Relaxed structures: Zn2PN3

The amount of Sb in Zn2PN3 was varied, by putting it in place of one P atom in cells of 72, 48 and 24 atoms. In each cell the atoms and the lattice relaxed.

Zn2PN3 (Cmc21), relaxed in r2SCAN+rVV10+SOC:
{"group": "Cmc2_1", "cell": {"a": 9.306, "b": 5.434, "c": 4.921}, "sites": [["N", "4a", 0, 0.3807, 0.334], ["N", "8b", 0.1447, 0.1956, 0.9041], ["P", "4a", 0, 0.3399, 0.9874], ["Zn", "8b", 0.1648, 0.1594, 0.4998]]}

Zn2PN3 (Cmc21), relaxed in r2SCANh:
{"group": "Cmc2_1", "cell": {"a": 9.322, "b": 5.441, "c": 4.915}, "sites": [["N", "4a", 0, 0.3817, 0.3335], ["N", "8b", 0.1442, 0.196, 0.9047], ["P", "4a", 0, 0.3402, 0.9874], ["Zn", "8b", 0.165, 0.1595, 0.4995]]}

Sb substituting for P in Zn2PN3 (Cmc21), 8.33% Sb, relaxed in r2SCAN+rVV10+SOC:
72
Lattice="-9.3585 0 0 -4.6792 8.1854 -0.0051 0 0.0062 -9.9283" pbc="T T T"
P -4.679 0.88 -9.896
Zn -10.946 6.304 -9.841
Zn -7.771 6.304 -9.841
N -9.358 3.388 -8.279
N -4.679 6.122 -8.284
N -4.679 0.697 -8.2
N -8.01 1.085 -7.939
N -1.348 1.085 -7.939
N -6.031 3.825 -7.946
N -3.328 3.825 -7.946
N -10.712 6.545 -7.861
N -8.005 6.545 -7.861
P -9.358 1.865 -7.517
Zn -6.245 1.896 -7.461
Zn -3.113 1.896 -7.461
Zn -10.9 4.586 -7.45
Zn -7.817 4.586 -7.45
P -4.679 4.604 -7.524
Zn -12.507 7.344 -7.452
P -9.358 7.341 -7.466
Zn -6.21 7.344 -7.452
N -9.358 2.071 -5.802
N -4.679 4.823 -5.813
N -9.358 7.58 -5.763
N -6.047 1.706 -5.495
N -3.311 1.706 -5.495
N -10.707 4.373 -5.466
N -8.01 4.373 -5.466
N -12.701 7.143 -5.47
N -6.016 7.143 -5.47
P -4.679 0.962 -5.073
P -4.679 6.344 -5.053
Zn -7.801 0.883 -4.966
Zn -1.557 0.883 -4.966
P -9.358 3.595 -5.048
Zn -6.225 3.62 -4.967
Zn -3.133 3.62 -4.967
Zn -10.944 6.313 -5.043
Zn -7.773 6.313 -5.043
N -4.679 0.875 -3.391
N -9.358 3.369 -3.324
N -4.679 6.085 -3.346
N -10.96 6.373 -3.057
N -7.756 6.373 -3.057
N -8.006 1.066 -2.958
N -1.353 1.066 -2.958
N -6.016 3.775 -2.972
N -3.343 3.775 -2.972
P -9.358 1.856 -2.555
P -4.679 4.575 -2.566
Zn -6.236 1.878 -2.46
Zn -3.123 1.878 -2.46
Zn -10.934 4.505 -2.473
Zn -7.783 4.505 -2.473
Zn -12.579 7.31 -2.48
Sb -9.358 7.279 -2.529
Zn -6.138 7.31 -2.48
N -9.358 2.08 -0.838
N -4.679 4.809 -0.845
N -6.023 1.64 -0.455
N -3.335 1.64 -0.455
N -10.711 4.383 -0.473
N -8.006 4.383 -0.473
N -12.688 7.116 -0.472
N -6.029 7.116 -0.472
N -9.358 7.487 -0.546
P -9.358 3.596 -0.064
P -4.679 6.327 -0.065
Zn -7.818 0.869 0
Zn -1.54 0.869 0
Zn -6.214 3.594 -0.008
Zn -3.145 3.594 -0.008

Sb substituting for P in Zn2PN3 (Cmc21), 25% Sb, relaxed in HSE06:
24
Lattice="0 -5.522 0.007 -4.7626 2.7675 -5.0608 4.7626 2.7675 -5.0608" pbc="T T T"
N 0 3.646 -8.543
N -1.609 0.989 -8.18
N 1.609 0.989 -8.18
Zn -1.628 -0.882 -7.563
Zn 1.628 -0.882 -7.563
Sb 0 1.882 -7.645
N 0 2.086 -5.656
N -3.386 1.69 -5.598
N 3.386 1.69 -5.598
N -1.335 -1.078 -5.543
N 1.335 -1.078 -5.543
Zn -3.141 -1.888 -5.121
P 0 -1.867 -5.054
Zn 3.141 -1.888 -5.121
Zn -1.617 0.87 -4.977
Zn 1.617 0.87 -4.977
N 0 -2.099 -3.348
N -1.344 1.081 -2.973
N 1.344 1.081 -2.973
P 0 -3.627 -2.57
Zn -1.493 -0.882 -2.529
Zn 1.493 -0.882 -2.529
N 0 -3.376 -0.847
P 0 -1.815 -0.118

Sb substituting for P in Zn2PN3 (Cmc21), 25% Sb, relaxed in PBEsol:
24
Lattice="0 -5.4886 0.0077 -4.7329 2.7513 -5.075 4.7329 2.7513 -5.075" pbc="T T T"
N 0 3.649 -8.56
N -1.622 0.969 -8.218
N 1.622 0.969 -8.218
Sb 0 1.861 -7.661
Zn -1.613 -0.884 -7.576
Zn 1.613 -0.884 -7.576
N 0 2.055 -5.651
N -1.342 -1.059 -5.569
N 1.342 -1.059 -5.569
N -3.349 1.69 -5.622
N 3.349 1.69 -5.622
Zn -3.13 -1.867 -5.131
Zn 3.13 -1.867 -5.131
P 0 -1.847 -5.068
Zn -1.609 0.867 -4.987
Zn 1.609 0.867 -4.987
N 0 -2.069 -3.352
N -1.35 1.064 -2.994
N 1.35 1.064 -2.994
P 0 -3.61 -2.58
Zn -1.482 -0.873 -2.526
Zn 1.482 -0.873 -2.526
N 0 -3.375 -0.843
P 0 -1.799 -0.116

Sb substituting for P in Zn2PN3 (Cmc21), 25% Sb, relaxed in r2SCAN:
24
Lattice="0 -5.5078 0.0069 -4.7499 2.7602 -5.0701 4.7499 2.7602 -5.0701" pbc="T T T"
N 0 3.648 -8.556
N -1.617 0.978 -8.204
N 1.617 0.978 -8.204
Sb 0 1.869 -7.657
Zn -1.623 -0.884 -7.572
Zn 1.623 -0.884 -7.572
N 0 2.072 -5.656
N -1.338 -1.07 -5.558
N 1.338 -1.07 -5.558
N -3.371 1.69 -5.613
N 3.371 1.69 -5.613
Zn -3.135 -1.88 -5.13
P 0 -1.858 -5.063
Zn 3.135 -1.88 -5.13
Zn -1.616 0.868 -4.984
Zn 1.616 0.868 -4.984
N 0 -2.084 -3.351
N -1.346 1.074 -2.985
N 1.346 1.074 -2.985
P 0 -3.621 -2.576
Zn -1.489 -0.877 -2.53
Zn 1.489 -0.877 -2.53
N 0 -3.377 -0.845
P 0 -1.807 -0.116

Sb substituting for P in Zn2PN3 (Cmc21), 25% Sb, relaxed in r2SCAN+rVV10+SOC:
24
Lattice="0 -5.492 0.0067 -4.737 2.7521 -5.0591 4.737 2.7521 -5.0591" pbc="T T T"
N 0 3.64 -8.534
N -1.615 0.974 -8.189
N 1.615 0.974 -8.189
Zn -1.617 -0.884 -7.557
Zn 1.617 -0.884 -7.557
Sb 0 1.861 -7.638
N -3.36 1.686 -5.601
N 3.36 1.686 -5.601
N 0 2.062 -5.64
N -1.336 -1.065 -5.548
N 1.336 -1.065 -5.548
Zn -3.13 -1.871 -5.122
P 0 -1.852 -5.051
Zn 3.13 -1.871 -5.122
Zn -1.612 0.866 -4.974
Zn 1.612 0.866 -4.974
N 0 -2.076 -3.342
N -1.345 1.069 -2.979
N 1.345 1.069 -2.979
P 0 -3.611 -2.57
Zn -1.484 -0.875 -2.525
Zn 1.484 -0.875 -2.525
N 0 -3.371 -0.84
P 0 -1.801 -0.114

Sb substituting for P in Zn2PN3 (Cmc21), 25% Sb, relaxed in r2SCANh:
24
Lattice="0 -5.5011 0.0064 -4.7458 2.7564 -5.0529 4.7458 2.7564 -5.0529" pbc="T T T"
N 0 3.637 -8.526
N -1.61 0.98 -8.173
N 1.61 0.98 -8.173
Zn -1.622 -0.883 -7.551
Zn 1.622 -0.883 -7.551
Sb 0 1.868 -7.632
N -3.371 1.686 -5.592
N 3.371 1.686 -5.592
N 0 2.072 -5.641
N -1.334 -1.07 -5.538
N 1.334 -1.07 -5.538
Zn -3.131 -1.878 -5.116
Zn 3.131 -1.878 -5.116
P 0 -1.857 -5.046
Zn -1.613 0.867 -4.969
Zn 1.613 0.867 -4.969
N 0 -2.085 -3.34
N -1.342 1.074 -2.972
N 1.342 1.074 -2.972
P 0 -3.616 -2.566
Zn -1.488 -0.878 -2.524
Zn 1.488 -0.878 -2.524
N 0 -3.37 -0.842
P 0 -1.805 -0.115
